Relaxed structures: Al2Rh

One point defect at a time was put into Al2Rh: Rh vacancy; Rh interstitial. The perfect cell has 24 atoms. Its lattice was held, and the atoms relaxed.

Al2Rh (P4/mmm), relaxed in PBEsol (SIESTA):
{"group": "P4/mmm", "cell": {"a": 4.254, "c": 2.788}, "sites": [["Al", "2e", 0, 0.5, 0.5], ["Rh", "1a", 0, 0, 0]]}

A neutral Rh vacancy in Al2Rh (P4/mmm), 24-atom cell, relaxed in WC (GPAW):
{"group": "I4/mmm", "cell": {"a": 8.48, "c": 11.16}, "sites": [["Al", "16n", 0, 0.2479, 0.1242], ["Al", "16n", 0, 0.2495, 0.3743], ["Rh", "2b", 0, 0, 0.5], ["Rh", "4c", 0, 0.5, 0], ["Rh", "4d", 0, 0.5, 0.25], ["Rh", "4e", 0, 0, 0.243]]}

A neutral Rh vacancy in Al2Rh (P4/mmm), 24-atom cell, relaxed in PBEsol (SIESTA):
{"group": "I4/mmm", "cell": {"a": 8.508, "c": 11.153}, "sites": [["Al", "16n", 0, 0.2474, 0.1239], ["Al", "16n", 0, 0.2496, 0.3743], ["Rh", "2b", 0, 0, 0.5], ["Rh", "4c", 0, 0.5, 0], ["Rh", "4d", 0, 0.5, 0.25], ["Rh", "4e", 0, 0, 0.2438]]}

A neutral Rh interstitial in Al2Rh (P4/mmm), 24-atom cell, relaxed in r2SCAN (VASP):
{"group": "I4/mmm", "cell": {"a": 8.477, "c": 11.135}, "sites": [["Al", "16n", 0, 0.2394, 0.1308], ["Al", "16n", 0, 0.2596, 0.377], ["Rh", "2a", 0, 0, 0], ["Rh", "8f", 0.25, 0.25, 0.25], ["Rh", "8h", 0.2499, 0.2499, 0]]}

A neutral Rh interstitial in Al2Rh (P4/mmm), 24-atom cell, relaxed in PBE (Quantum ESPRESSO):
{"group": "I4/mmm", "cell": {"a": 8.533, "c": 11.214}, "sites": [["Al", "16n", 0, 0.2415, 0.1306], ["Al", "16n", 0, 0.2602, 0.3769], ["Rh", "2a", 0, 0, 0], ["Rh", "8f", 0.25, 0.25, 0.25], ["Rh", "8h", 0.2498, 0.2498, 0]]}

A neutral Rh interstitial in Al2Rh (P4/mmm), 24-atom cell, relaxed in WC (GPAW):
{"group": "I4/mmm", "cell": {"a": 8.48, "c": 11.16}, "sites": [["Al", "16n", 0, 0.2426, 0.1303], ["Al", "16n", 0, 0.2589, 0.3769], ["Rh", "2a", 0, 0, 0], ["Rh", "8f", 0.25, 0.25, 0.25], ["Rh", "8h", 0.2497, 0.2497, 0]]}

A neutral Rh interstitial in Al2Rh (P4/mmm), 24-atom cell, relaxed in PBEsol (SIESTA):
{"group": "I4/mmm", "cell": {"a": 8.508, "c": 11.153}, "sites": [["Al", "16n", 0, 0.2429, 0.1303], ["Al", "16n", 0, 0.2596, 0.3769], ["Rh", "2a", 0, 0, 0], ["Rh", "8f", 0.25, 0.25, 0.25], ["Rh", "8h", 0.249, 0.249, 0]]}
